Hexagonal MoNiGe from first principles

MoNiGe was derived from MoNiCu (P-6m2) by replacing Cu by Ge.

How was it computed?
The geometry is from PBEsol (our DFT code, 420 eV cutoff) under symmetry constraints. Values from the hybrid HSE06 (our DFT code), the machine-learned potential SevenNet-0 and r2SCAN (GPAW) follow a separate relaxation.

Computing times, on virtual CPUs of a shared AMD EPYC server
Method | k-points | One run
PBEsol (our DFT code) | 10×10×14 | 20 s on 1 CPU
r2SCAN (GPAW) | 10×10×14 | not given
SCAN+rVV10 (VASP) | 10×10×14 | not given
HSE06 (our DFT code) | 8×8×11 | 37 s on 2 CPUs
SevenNet-0 | n/a | under 1 s on 1 CPU
PBEsol+DMFT (w2dynamics) | 22×18×18 | not given
One run is the wall time to compute the 3-atom cell from scratch, at fixed geometry with those k-points, plus any analysis of its bands, orbitals and charges, which differs between methods. DMFT's k-points and times are for primitive cells, which can have fewer atoms, and one run covers its bands and all the iterations of its loop.

The properties listed below are for a state with no moment on Ni. The Fermi velocity is from interpolated bands, which at times puts it 10 to 20% too low. HSE06 tends to make a metal's bands too wide and its moments too large, so a GGA is often nearer to measurement. The density of states is a broadened average over interpolated bands, and can be 20% or more from the value at the Fermi level itself.

Where are the atoms?
The crystal is hexagonal (P-6m2). Its primitive cell in extended XYZ format, in Å:
3
Lattice="4.0744 0 0 -2.0372 3.5285 0 0 0 2.7605" pbc="T T T"
Ni 0 2.352 1.38
Ge 2.037 1.176 1.38
Mo 0 0 0

What does the calculation predict?
Property | PBEsol | HSE06 | SevenNet-0 | r2SCAN
Formation energy (eV/atom) | −0.125 | −0.029 | −0.169 | −0.040
Volume per atom (Å³) | 13.23 | 13.25 | 13.87 | 13.41
Bulk modulus (GPa) | 226 | 229 | 225 | n/a
Density of states at E_F (states/eV per atom) | 1.10 | 0.77 | n/a | 1.03
Shear modulus (GPa) | 88 | 78 | 53 | n/a
Debye temperature from elasticity (K) | 430 | 404 | 338 | n/a
Highest phonon at Γ (cm⁻¹) | 286 | 279 | 234 | n/a
Mean Fermi velocity (10⁵ m/s) | 2.4 | 3.3 | n/a | 2.5

It has no band gap in PBEsol, and the states at the Fermi level are mainly Mo d and Ni d. It has none in HSE06 either. Dynamical mean-field theory (PBEsol+DMFT in w2dynamics; U = 3.2 eV and J = 0.53 eV on Mo d; U = 8.5 eV and J = 0.93 eV on Ni d) describes the paramagnet at 600 K. Such results depend on U and J. The paramagnet is a Fermi liquid. It has a mass enhancement of 1.3 and no large unscreened d moment.

What is known of its stability?
At 0 K, PBEsol finds no imaginary vibration at the zone centre, though SevenNet-0 finds it unstable, with imaginary vibration at the zone centre (down to 79i cm⁻¹).